Relaxed structures: RhCoZnGa

In RhCoZnGa, one Ga atom in 8 was replaced by In, Hg or Pb. All runs used one cell of 32 atoms, in which the atoms and the lattice relaxed.

RhCoZnGa (F-43m), relaxed in BEEF-vdW (VASP):
{"group": "F-43m", "cell": {"a": 5.939}, "sites": [["Co", "4a", 0, 0, 0], ["Ga", "4c", 0.25, 0.25, 0.25], ["Rh", "4b", 0, 0, 0.5], ["Zn", "4d", 0.25, 0.25, 0.75]]}

RhCoZnGa (F-43m), relaxed in r2SCAN+SOC (our DFT code):
{"group": "F-43m", "cell": {"a": 5.845}, "sites": [["Co", "4a", 0, 0, 0], ["Ga", "4c", 0.25, 0.25, 0.25], ["Rh", "4b", 0, 0, 0.5], ["Zn", "4d", 0.25, 0.25, 0.75]]}

RhCoZnGa (F-43m), relaxed in HSE06 (our DFT code):
{"group": "F-43m", "cell": {"a": 5.852}, "sites": [["Co", "4a", 0, 0, 0], ["Ga", "4c", 0.25, 0.25, 0.25], ["Rh", "4b", 0, 0, 0.5], ["Zn", "4d", 0.25, 0.25, 0.75]]}

In substituting for Ga in RhCoZnGa (F-43m), 1 in 8, relaxed in r2SCAN (our DFT code):
{"group": "F-43m", "cell": {"a": 11.753}, "sites": [["Co", "16e", 0.1247, 0.1247, 0.6247], ["Co", "16e", 0.1284, 0.1284, 0.1284], ["Ga", "4b", 0, 0, 0.5], ["Ga", "24g", 0.0009, 0.25, 0.25], ["In", "4a", 0, 0, 0], ["Rh", "16e", 0.1246, 0.1246, 0.3754], ["Rh", "16e", 0.1287, 0.1287, 0.8713], ["Zn", "4c", 0.25, 0.25, 0.25], ["Zn", "4d", 0.25, 0.25, 0.75], ["Zn", "24f", 0, 0, 0.2498]]}

In substituting for Ga in RhCoZnGa (F-43m), 1 in 8, relaxed in PBEsol (our DFT code):
{"group": "F-43m", "cell": {"a": 11.717}, "sites": [["Co", "16e", 0.1247, 0.1247, 0.6247], ["Co", "16e", 0.1284, 0.1284, 0.1284], ["Ga", "4b", 0, 0, 0.5], ["Ga", "24g", 0.0009, 0.25, 0.25], ["In", "4a", 0, 0, 0], ["Rh", "16e", 0.1246, 0.1246, 0.3754], ["Rh", "16e", 0.1287, 0.1287, 0.8713], ["Zn", "4c", 0.25, 0.25, 0.25], ["Zn", "4d", 0.25, 0.25, 0.75], ["Zn", "24f", 0, 0, 0.2496]]}

In substituting for Ga in RhCoZnGa (F-43m), 1 in 8, relaxed in BEEF-vdW (VASP):
{"group": "F-43m", "cell": {"a": 11.943}, "sites": [["Co", "16e", 0.1246, 0.1246, 0.6246], ["Co", "16e", 0.1285, 0.1285, 0.1285], ["Ga", "4b", 0, 0, 0.5], ["Ga", "24g", 0.0009, 0.25, 0.25], ["In", "4a", 0, 0, 0], ["Rh", "16e", 0.1246, 0.1246, 0.3754], ["Rh", "16e", 0.1287, 0.1287, 0.8713], ["Zn", "4c", 0.25, 0.25, 0.25], ["Zn", "4d", 0.25, 0.25, 0.75], ["Zn", "24f", 0, 0, 0.2496]]}

In substituting for Ga in RhCoZnGa (F-43m), 1 in 8, relaxed in r2SCAN+SOC (our DFT code):
{"group": "F-43m", "cell": {"a": 11.753}, "sites": [["Co", "16e", 0.1247, 0.1247, 0.6247], ["Co", "16e", 0.1284, 0.1284, 0.1284], ["Ga", "4b", 0, 0, 0.5], ["Ga", "24g", 0.0008, 0.25, 0.25], ["In", "4a", 0, 0, 0], ["Rh", "16e", 0.1246, 0.1246, 0.3754], ["Rh", "16e", 0.1287, 0.1287, 0.8713], ["Zn", "4c", 0.25, 0.25, 0.25], ["Zn", "4d", 0.25, 0.25, 0.75], ["Zn", "24f", 0, 0, 0.2498]]}

In substituting for Ga in RhCoZnGa (F-43m), 1 in 8, relaxed in HSE06 (our DFT code):
{"group": "F-43m", "cell": {"a": 11.766}, "sites": [["Co", "16e", 0.1248, 0.1248, 0.6248], ["Co", "16e", 0.1282, 0.1282, 0.1282], ["Ga", "4b", 0, 0, 0.5], ["Ga", "24g", 0.0008, 0.25, 0.25], ["In", "4a", 0, 0, 0], ["Rh", "16e", 0.1247, 0.1247, 0.3753], ["Rh", "16e", 0.1285, 0.1285, 0.8715], ["Zn", "4c", 0.25, 0.25, 0.25], ["Zn", "4d", 0.25, 0.25, 0.75], ["Zn", "24f", 0, 0, 0.2499]]}

Hg substituting for Ga in RhCoZnGa (F-43m), 1 in 8, relaxed in r2SCAN (our DFT code):
{"group": "F-43m", "cell": {"a": 11.761}, "sites": [["Co", "16e", 0.1245, 0.1245, 0.6245], ["Co", "16e", 0.1288, 0.1288, 0.1288], ["Ga", "4b", 0, 0, 0.5], ["Ga", "24g", 0.0011, 0.25, 0.25], ["Hg", "4a", 0, 0, 0], ["Rh", "16e", 0.1245, 0.1245, 0.3755], ["Rh", "16e", 0.1299, 0.1299, 0.8701], ["Zn", "4c", 0.25, 0.25, 0.25], ["Zn", "4d", 0.25, 0.25, 0.75], ["Zn", "24f", 0, 0, 0.249]]}

Hg substituting for Ga in RhCoZnGa (F-43m), 1 in 8, relaxed in PBEsol (our DFT code):
{"group": "F-43m", "cell": {"a": 11.724}, "sites": [["Co", "16e", 0.1245, 0.1245, 0.6245], ["Co", "16e", 0.1287, 0.1287, 0.1287], ["Ga", "4b", 0, 0, 0.5], ["Ga", "24g", 0.0011, 0.25, 0.25], ["Hg", "4a", 0, 0, 0], ["Rh", "16e", 0.1245, 0.1245, 0.3755], ["Rh", "16e", 0.1298, 0.1298, 0.8702], ["Zn", "4c", 0.25, 0.25, 0.25], ["Zn", "4d", 0.25, 0.25, 0.75], ["Zn", "24f", 0, 0, 0.2488]]}

Hg substituting for Ga in RhCoZnGa (F-43m), 1 in 8, relaxed in BEEF-vdW (VASP):
{"group": "F-43m", "cell": {"a": 11.957}, "sites": [["Co", "16e", 0.1243, 0.1243, 0.6243], ["Co", "16e", 0.1293, 0.1293, 0.1293], ["Ga", "4b", 0, 0, 0.5], ["Ga", "24g", 0.0011, 0.25, 0.25], ["Hg", "4a", 0, 0, 0], ["Rh", "16e", 0.1243, 0.1243, 0.3757], ["Rh", "16e", 0.1302, 0.1302, 0.8698], ["Zn", "4c", 0.25, 0.25, 0.25], ["Zn", "4d", 0.25, 0.25, 0.75], ["Zn", "24f", 0, 0, 0.2486]]}

Hg substituting for Ga in RhCoZnGa (F-43m), 1 in 8, relaxed in r2SCAN+SOC (our DFT code):
{"group": "F-43m", "cell": {"a": 11.76}, "sites": [["Co", "16e", 0.1245, 0.1245, 0.6245], ["Co", "16e", 0.1287, 0.1287, 0.1287], ["Ga", "4b", 0, 0, 0.5], ["Ga", "24g", 0.0011, 0.25, 0.25], ["Hg", "4a", 0, 0, 0], ["Rh", "16e", 0.1245, 0.1245, 0.3755], ["Rh", "16e", 0.1298, 0.1298, 0.8702], ["Zn", "4c", 0.25, 0.25, 0.25], ["Zn", "4d", 0.25, 0.25, 0.75], ["Zn", "24f", 0, 0, 0.249]]}

Hg substituting for Ga in RhCoZnGa (F-43m), 1 in 8, relaxed in HSE06 (our DFT code):
{"group": "F-43m", "cell": {"a": 11.777}, "sites": [["Co", "16e", 0.1244, 0.1244, 0.6244], ["Co", "16e", 0.129, 0.129, 0.129], ["Ga", "4b", 0, 0, 0.5], ["Ga", "24g", 0.0012, 0.25, 0.25], ["Hg", "4a", 0, 0, 0], ["Rh", "16e", 0.1244, 0.1244, 0.3756], ["Rh", "16e", 0.1299, 0.1299, 0.8701], ["Zn", "4c", 0.25, 0.25, 0.25], ["Zn", "4d", 0.25, 0.25, 0.75], ["Zn", "24f", 0, 0, 0.2486]]}

Pb substituting for Ga in RhCoZnGa (F-43m), 1 in 8, relaxed in r2SCAN (our DFT code):
{"group": "F-43m", "cell": {"a": 11.784}, "sites": [["Co", "16e", 0.1251, 0.1251, 0.6251], ["Co", "16e", 0.1284, 0.1284, 0.1284], ["Ga", "4b", 0, 0, 0.5], ["Ga", "24g", 0.0009, 0.25, 0.25], ["Pb", "4a", 0, 0, 0], ["Rh", "16e", 0.125, 0.125, 0.375], ["Rh", "16e", 0.1291, 0.1291, 0.8709], ["Zn", "4c", 0.25, 0.25, 0.25], ["Zn", "4d", 0.25, 0.25, 0.75], ["Zn", "24f", 0, 0, 0.2529]]}

Pb substituting for Ga in RhCoZnGa (F-43m), 1 in 8, relaxed in PBEsol (our DFT code):
{"group": "F-43m", "cell": {"a": 11.747}, "sites": [["Co", "16e", 0.125, 0.125, 0.625], ["Co", "16e", 0.1284, 0.1284, 0.1284], ["Ga", "4b", 0, 0, 0.5], ["Ga", "24g", 0.0009, 0.25, 0.25], ["Pb", "4a", 0, 0, 0], ["Rh", "16e", 0.125, 0.125, 0.375], ["Rh", "16e", 0.1291, 0.1291, 0.8709], ["Zn", "4c", 0.25, 0.25, 0.25], ["Zn", "4d", 0.25, 0.25, 0.75], ["Zn", "24f", 0, 0, 0.2526]]}

Pb substituting for Ga in RhCoZnGa (F-43m), 1 in 8, relaxed in BEEF-vdW (VASP):
{"group": "F-43m", "cell": {"a": 11.975}, "sites": [["Co", "16e", 0.125, 0.125, 0.625], ["Co", "16e", 0.1285, 0.1285, 0.1285], ["Ga", "4b", 0, 0, 0.5], ["Ga", "24g", 0.0009, 0.25, 0.25], ["Pb", "4a", 0, 0, 0], ["Rh", "16e", 0.125, 0.125, 0.375], ["Rh", "16e", 0.1292, 0.1292, 0.8708], ["Zn", "4c", 0.25, 0.25, 0.25], ["Zn", "4d", 0.25, 0.25, 0.75], ["Zn", "24f", 0, 0, 0.2527]]}

Pb substituting for Ga in RhCoZnGa (F-43m), 1 in 8, relaxed in r2SCAN+SOC (our DFT code):
{"group": "F-43m", "cell": {"a": 11.782}, "sites": [["Co", "16e", 0.1251, 0.1251, 0.6251], ["Co", "16e", 0.1283, 0.1283, 0.1283], ["Ga", "4b", 0, 0, 0.5], ["Ga", "24g", 0.0009, 0.25, 0.25], ["Pb", "4a", 0, 0, 0], ["Rh", "16e", 0.1251, 0.1251, 0.3749], ["Rh", "16e", 0.129, 0.129, 0.871], ["Zn", "4c", 0.25, 0.25, 0.25], ["Zn", "4d", 0.25, 0.25, 0.75], ["Zn", "24f", 0, 0, 0.2529]]}

Pb substituting for Ga in RhCoZnGa (F-43m), 1 in 8, relaxed in HSE06 (our DFT code):
{"group": "F-43m", "cell": {"a": 11.792}, "sites": [["Co", "16e", 0.1252, 0.1252, 0.6252], ["Co", "16e", 0.1282, 0.1282, 0.1282], ["Ga", "4b", 0, 0, 0.5], ["Ga", "24g", 0.0008, 0.25, 0.25], ["Pb", "4a", 0, 0, 0], ["Rh", "16e", 0.1251, 0.1251, 0.3749], ["Rh", "16e", 0.1286, 0.1286, 0.8714], ["Zn", "4c", 0.25, 0.25, 0.25], ["Zn", "4d", 0.25, 0.25, 0.75], ["Zn", "24f", 0, 0, 0.253]]}
